Relaxed structures: MoReSSe3

Hydrostatic pressure was applied to MoReSSe3. The atoms and the lattice relaxed at each pressure.

MoReSSe3 (P3m1), unstable to distortion according to a learned potential, relaxed in PBE+D3(BJ) (VASP):
{"group": "P3m1", "cell": {"a": 3.245, "c": 12.445}, "sites": [["Mo", "1b", "1/3", "2/3", 0.2515], ["Re", "1c", "2/3", "1/3", 0.741], ["S", "1b", "1/3", "2/3", 0.6239], ["Se", "1b", "1/3", "2/3", 0.8808], ["Se", "1c", "2/3", "1/3", 0.1156], ["Se", "1c", "2/3", "1/3", 0.3872]]}

MoReSSe3 (P3m1), unstable to distortion according to a learned potential, relaxed in LDA (SIESTA):
{"group": "P3m1", "cell": {"a": 3.221, "c": 12.553}, "sites": [["Mo", "1b", "1/3", "2/3", 0.2532], ["Re", "1c", "2/3", "1/3", 0.7378], ["S", "1b", "1/3", "2/3", 0.6226], ["Se", "1b", "1/3", "2/3", 0.8801], ["Se", "1c", "2/3", "1/3", 0.1176], ["Se", "1c", "2/3", "1/3", 0.3887]]}

MoReSSe3 (P3m1), at 1 GPa, relaxed in PBE+D3(BJ) (VASP):
{"group": "P3m1", "cell": {"a": 3.227, "c": 12.334}, "sites": [["Mo", "1b", "1/3", "2/3", 0.2517], ["Re", "1c", "2/3", "1/3", 0.7405], ["S", "1b", "1/3", "2/3", 0.6218], ["Se", "1b", "1/3", "2/3", 0.8828], ["Se", "1c", "2/3", "1/3", 0.1143], ["Se", "1c", "2/3", "1/3", 0.3889]]}

MoReSSe3 (P3m1), at 1 GPa, relaxed in LDA (SIESTA):
{"group": "P3m1", "cell": {"a": 3.207, "c": 12.427}, "sites": [["Mo", "1b", "1/3", "2/3", 0.2534], ["Re", "1c", "2/3", "1/3", 0.7375], ["S", "1b", "1/3", "2/3", 0.6206], ["Se", "1b", "1/3", "2/3", 0.8819], ["Se", "1c", "2/3", "1/3", 0.1161], ["Se", "1c", "2/3", "1/3", 0.3904]]}

MoReSSe3 (P3m1), at 2 GPa, relaxed in PBE+D3(BJ) (VASP):
{"group": "P3m1", "cell": {"a": 3.212, "c": 12.245}, "sites": [["Mo", "1b", "1/3", "2/3", 0.2519], ["Re", "1c", "2/3", "1/3", 0.7402], ["S", "1b", "1/3", "2/3", 0.6201], ["Se", "1b", "1/3", "2/3", 0.8843], ["Se", "1c", "2/3", "1/3", 0.1131], ["Se", "1c", "2/3", "1/3", 0.3903]]}

MoReSSe3 (P3m1), at 2 GPa, relaxed in LDA (SIESTA):
{"group": "P3m1", "cell": {"a": 3.195, "c": 12.325}, "sites": [["Mo", "1b", "1/3", "2/3", 0.2533], ["Re", "1c", "2/3", "1/3", 0.7376], ["S", "1b", "1/3", "2/3", 0.6193], ["Se", "1b", "1/3", "2/3", 0.8835], ["Se", "1c", "2/3", "1/3", 0.1148], ["Se", "1c", "2/3", "1/3", 0.3917]]}

MoReSSe3 (P3m1), at 4 GPa, relaxed in PBE+D3(BJ) (VASP):
{"group": "P3m1", "cell": {"a": 3.186, "c": 12.104}, "sites": [["Mo", "1b", "1/3", "2/3", 0.2521], ["Re", "1c", "2/3", "1/3", 0.7399], ["S", "1b", "1/3", "2/3", 0.6174], ["Se", "1b", "1/3", "2/3", 0.8867], ["Se", "1c", "2/3", "1/3", 0.1114], ["Se", "1c", "2/3", "1/3", 0.3926]]}

MoReSSe3 (P3m1), at 4 GPa, relaxed in LDA (SIESTA):
{"group": "P3m1", "cell": {"a": 3.173, "c": 12.171}, "sites": [["Mo", "1b", "1/3", "2/3", 0.2536], ["Re", "1c", "2/3", "1/3", 0.7372], ["S", "1b", "1/3", "2/3", 0.6167], ["Se", "1b", "1/3", "2/3", 0.8855], ["Se", "1c", "2/3", "1/3", 0.113], ["Se", "1c", "2/3", "1/3", 0.394]]}
